Relaxed structures: CuInAlO4

One point defect at a time was put into CuInAlO4: O vacancy (next to 1 Cu and 3 In); Al-on-Cu antisite. The perfect cell has 28 atoms. Its lattice was held, and the atoms relaxed.

CuInAlO4 (R3m), spin-polarized, relaxed in PBEsol (VASP):
{"group": "R3m", "cell": {"a": 3.304, "c": 24.72}, "sites": [["Al", "3a", 0, 0, 0.5856], ["Cu", "3a", 0, 0, 0.011], ["In", "3a", 0, 0, 0.7987], ["O", "3a", 0, 0, 0.091], ["O", "3a", 0, 0, 0.5112], ["O", "3a", 0, 0, 0.661], ["O", "3a", 0, 0, 0.9212]]}

A neutral O vacancy (next to 1 Cu and 3 In) in CuInAlO4 (R3m), 28-atom cell, spin-polarized, relaxed in PBEsol (VASP):
{"group": "R3m", "cell": {"a": 6.609, "c": 24.72}, "sites": [["Al", "3a", 0, 0, 0.5838], ["Al", "9b", 0.0085, 0.5042, 0.5862], ["Cu", "3a", 0, 0, 0.0364], ["Cu", "9b", 0.0048, 0.5024, 0.0089], ["In", "3a", 0, 0, 0.8006], ["In", "9b", 0.0093, 0.5047, 0.7939], ["O", "3a", 0, 0, 0.5093], ["O", "3a", 0, 0, 0.6599], ["O", "3a", 0, 0, 0.9151], ["O", "9b", 0.0032, 0.5016, 0.9235], ["O", "9b", 0.0198, 0.5099, 0.6627], ["O", "9b", 0.1686, 0.3372, 0.4217], ["O", "9b", 0.17, 0.3399, 0.8439]]}

A neutral Al-on-Cu antisite in CuInAlO4 (R3m), 28-atom cell, spin-polarized, relaxed in PBEsol (VASP):
{"group": "R3m", "cell": {"a": 6.609, "c": 24.72}, "sites": [["Al", "3a", 0, 0, 0.0137], ["Al", "3a", 0, 0, 0.5872], ["Al", "9b", 0.0016, 0.5008, 0.5848], ["Cu", "9b", 0.0015, 0.5008, 0.0126], ["In", "3a", 0, 0, 0.8005], ["In", "9b", 0.1677, 0.3353, 0.1329], ["O", "3a", 0, 0, 0.0867], ["O", "3a", 0, 0, 0.5128], ["O", "3a", 0, 0, 0.6619], ["O", "3a", 0, 0, 0.9142], ["O", "9b", 0.0002, 0.5001, 0.0922], ["O", "9b", 0.0043, 0.5021, 0.9217], ["O", "9b", 0.0348, 0.5174, 0.6596], ["O", "9b", 0.1711, 0.3423, 0.8433]]}
